Relaxed structures: LaTiNO2

The crystal structure of LaTiNO2 was changed from Imma to Pmma or I212121. The composition was held, and the atoms and the lattice relaxed within each structure's symmetry.

LaTiNO2 (Imma), unstable to distortion according to a learned potential, relaxed in PBEsol (GPAW):
{"group": "Imma", "cell": {"a": 5.486, "b": 7.908, "c": 5.555}, "sites": [["La", "4e", 0, 0.25, 0.9974], ["N", "4e", 0, 0.25, 0.4322], ["O", "8g", 0.25, 0.036, 0.75], ["Ti", "4b", 0, 0, 0.5]]}

LaTiNO2 (Pmma), unstable to distortion according to a learned potential, relaxed in PBEsol (GPAW):
{"group": "Pmma", "cell": {"a": 5.589, "b": 3.833, "c": 5.652}, "sites": [["La", "2e", 0.25, 0, 0.7689], ["N", "2d", 0, 0.5, 0.5], ["O", "2b", 0, 0.5, 0], ["O", "2e", 0.25, 0, 0.2169], ["Ti", "2f", 0.25, 0.5, 0.2693]]}

LaTiNO2 (I212121), relaxed in PBEsol (GPAW):
{"group": "I2_12_12_1", "cell": {"a": 5.582, "b": 5.61, "c": 7.735}, "sites": [["La", "4b", 0.25, 0.4921, 0.5], ["N", "4c", 0, 0.25, 0.7133], ["O", "4b", 0.25, 0.0763, 0], ["O", "4c", 0, 0.25, 0.2966], ["Ti", "4a", 0.2313, 0, 0.75]]}
